Crystal record: Sr2MgReSe6 (Fm-3m)

This crystal was derived from Sr2MgReO6 (I4/mmm) by replacing O by Se.

Structure relaxed by PBE in the program VASP. Relaxed separately: the machine-learned potential MACE-MPA-0 and r2SCAN (our DFT code).

Computing times, on virtual CPUs of a shared Intel Xeon (Granite Rapids) server
Method | k-points | One run
PBE (VASP) | 7×7×7 | not given
r2SCAN (our DFT code) | 7×7×7 | 2 min on 2 CPUs
MACE-MPA-0 | n/a | under 1 s on 1 CPU
One run is the wall time to compute the 10-atom cell from scratch, at fixed geometry with those k-points, plus any analysis of its bands, orbitals and charges, which differs between methods.

A machine-learned potential finds that this structure, once disturbed, distorts and gains at least 137 meV per atom. The density of states is a broadened average over interpolated bands, and can be 20% or more from the value at the Fermi level itself.

The crystal is cubic, Fm-3m (No. 225), with a = 10.128 Å. Its sites are Se 24e (0, 0, 0.2455); Mg 4b (0, 0, 1/2); Sr 8c (1/4, 1/4, 1/4); Re 4a (0, 0, 0).

Property | PBE | MACE-MPA-0 | r2SCAN
Formation energy (eV/atom) | −0.784 | −0.838 | −0.953
Volume per atom (Å³) | 25.97 | 26.25 | 25.55
Density of states at E_F (states/eV per atom) | 0.79 | n/a | 0.76

It has no band gap in PBE, and the states at the Fermi level are mainly Se p and Re d.

At 0 K, MACE-MPA-0 finds it unstable, with imaginary vibration at the zone centre (down to 71i cm⁻¹).